Relaxed structures: TiSiO4

Biaxial strain was applied to TiSiO4 in the (100) plane. Positive strain is tensile. Indices refer to the conventional cell of the ordered crystal (I41md). The atoms and the rest of the lattice relaxed, so that the only stress is the imposed one.

TiSiO4 (I41md), -1.5% biaxial strain in the (100) plane, relaxed in PBE (Quantum ESPRESSO):
{"group": "Imm2", "cell": {"a": 6.155, "b": 6.292, "c": 5.66}, "sites": [["O", "4c", 0.1911, 0.5, 0.7736], ["O", "4c", 0.1956, 0.5, 0.2304], ["O", "4d", 0, 0.1926, 0.5206], ["O", "4d", 0, 0.1939, 0.981], ["Si", "2a", 0, 0, 0.7442], ["Si", "2b", 0, 0.5, 0.998], ["Ti", "2a", 0, 0, 0.2464], ["Ti", "2b", 0, 0.5, 0.5]]}

TiSiO4 (I41md), -0.75% biaxial strain in the (100) plane, relaxed in PBE (Quantum ESPRESSO):
{"group": "Imm2", "cell": {"a": 6.202, "b": 6.271, "c": 5.703}, "sites": [["O", "4c", 0.1912, 0.5, 0.773], ["O", "4c", 0.1946, 0.5, 0.2305], ["O", "4d", 0, 0.192, 0.5216], ["O", "4d", 0, 0.1937, 0.9808], ["Si", "2a", 0, 0, 0.7449], ["Si", "2b", 0, 0.5, 0.9969], ["Ti", "2a", 0, 0, 0.2473], ["Ti", "2b", 0, 0.5, 0.4992]]}

TiSiO4 (I41md), +0.75% biaxial strain in the (100) plane, relaxed in PBE (Quantum ESPRESSO):
{"group": "Imm2", "cell": {"a": 6.227, "b": 6.296, "c": 5.789}, "sites": [["O", "4c", 0.1909, 0, 0.4764], ["O", "4c", 0.1934, 0, 0.0198], ["O", "4d", 0, 0.3076, 0.2694], ["O", "4d", 0, 0.3083, 0.7278], ["Si", "2a", 0, 0, 0.2536], ["Si", "2b", 0, 0.5, 0.5057], ["Ti", "2a", 0, 0, 0.751], ["Ti", "2b", 0, 0.5, 0.0031]]}

TiSiO4 (I41md), +1.5% biaxial strain in the (100) plane, relaxed in PBE (Quantum ESPRESSO):
{"group": "Imm2", "cell": {"a": 6.204, "b": 6.343, "c": 5.832}, "sites": [["O", "4c", 0.1905, 0, 0.4752], ["O", "4c", 0.1934, 0, 0.0201], ["O", "4d", 0, 0.308, 0.7281], ["O", "4d", 0, 0.3087, 0.2693], ["Si", "2a", 0, 0, 0.2529], ["Si", "2b", 0, 0.5, 0.5072], ["Ti", "2a", 0, 0, 0.7502], ["Ti", "2b", 0, 0.5, 0.0046]]}

TiSiO4 (I41md), +1.5% biaxial strain in the (100) plane, other dimensions held, relaxed in PBE (Quantum ESPRESSO):
{"group": "Imm2", "cell": {"a": 6.249, "b": 6.343, "c": 5.832}, "sites": [["O", "4c", 0.1904, 0, 0.4759], ["O", "4c", 0.1926, 0, 0.0199], ["O", "4d", 0, 0.3086, 0.7278], ["O", "4d", 0, 0.3089, 0.2694], ["Si", "2a", 0, 0, 0.2536], ["Si", "2b", 0, 0.5, 0.5064], ["Ti", "2a", 0, 0, 0.7506], ["Ti", "2b", 0, 0.5, 0.0035]]}
